Relaxed structures: Sb2O5

In Sb2O5, every Sb atom was replaced by As, Nb or Bi. Each began in the structure of Sb2O5, and the atoms and the lattice relaxed within its symmetry.

Sb2O5 (Cmmm), unstable to distortion according to a learned potential, relaxed in PBEsol (VASP):
{"group": "Cmmm", "cell": {"a": 3.936, "b": 12.879, "c": 3.818}, "sites": [["O", "2c", 0, 0.5, 0.5], ["O", "4i", 0, 0.347, 0], ["O", "4j", 0, 0.1882, 0.5], ["Sb", "4j", 0, 0.3518, 0.5]]}

As2O5 (Cmmm), unstable to distortion according to a learned potential, relaxed in PBEsol (VASP):
{"group": "Cmmm", "cell": {"a": 3.691, "b": 11.853, "c": 3.523}, "sites": [["As", "4j", 0, 0.3522, 0.5], ["O", "2c", 0, 0.5, 0.5], ["O", "4i", 0, 0.3481, 0], ["O", "4j", 0, 0.1861, 0.5]]}

Nb2O5 (Cmmm), held on the lattice of Sb2O5, relaxed in PBEsol (VASP):
{"group": "Cmmm", "cell": {"a": 3.936, "b": 12.879, "c": 3.818}, "sites": [["Nb", "4j", 0, 0.3523, 0.5], ["O", "2c", 0, 0.5, 0.5], ["O", "4i", 0, 0.345, 0], ["O", "4j", 0, 0.1821, 0.5]]}
